Trigonal Be5Cd from first principles

Be5Cd was derived from Be (P63/mmc) by replacing 16.7% of the Be by Cd in an ordered pattern.

PBEsol: plane-wave DFT (VASP), gave the structure

Computing times, on virtual CPUs of a shared server
Method | k-points | One run
PBEsol (VASP) | 10×10×10 | 65 s on 1 CPU
One run is the wall time to compute the 6-atom cell from scratch, at fixed geometry with those k-points, plus any analysis of its bands, orbitals and charges, which differs between methods.

A machine-learned potential finds that this structure, once disturbed, distorts and gains at least 118 meV per atom. The plasma energy is the unscreened one, from the bands' slopes on the Fermi surface, which was sampled on a fine grid of its own, and not on the k-mesh. It is not the plasmon's energy, which is shifted by transitions between bands. Among metals that have been measured, Drude fits to optical data mostly come within 10% of such values for simple and noble metals. They are up to about 40% lower for transition metals and their compounds, and lower still for strongly correlated ones. The mean over directions is a root mean square. The product ρλ of resistivity and mean free path follows from the Fermi surface alone, which was sampled on a fine grid of its own, and not on the k-mesh. It assumes one mean free path λ for all electrons, and gives neither ρ nor λ by itself. The smaller it is, the less resistivity a thin film's or wire's surfaces add. As a guide to real films it is rough: among metals that have been measured, fits to resistivity against thickness match it for some, and are larger for most, at times tenfold. The mean over directions is a harmonic one, and can be far from the value in any one direction: here the values in the basal plane and along c differ by a factor of up to 1.5.

The crystal is trigonal (R32). Its primitive cell in fractional coordinates:
a, b, c = 4.307, 4.307, 4.564 Å; α, β, γ = 118.15°, 118.15°, 60°
Cd 0.5833 0.9167 0.75
Be 0.9145 0.2479 0.7436
Be 0.2521 0.5855 0.7564
Be 0.0833 0.7237 0.25
Be 0.3904 0.1096 0.25
Be 0.7763 0.4167 0.25

Property | PBEsol
Formation energy (eV/atom) | 0.293
Volume per atom (Å³) | 10.25
Drude plasma energy (mean over directions), in eV | 4.92
Resistivity times mean free path, ρλ (mean over directions), in 10⁻¹⁶ Ω m² | 23.0

It has no band gap in PBEsol, and the states at the Fermi level are mainly Be p.

In PBEsol it is unstable against its elements.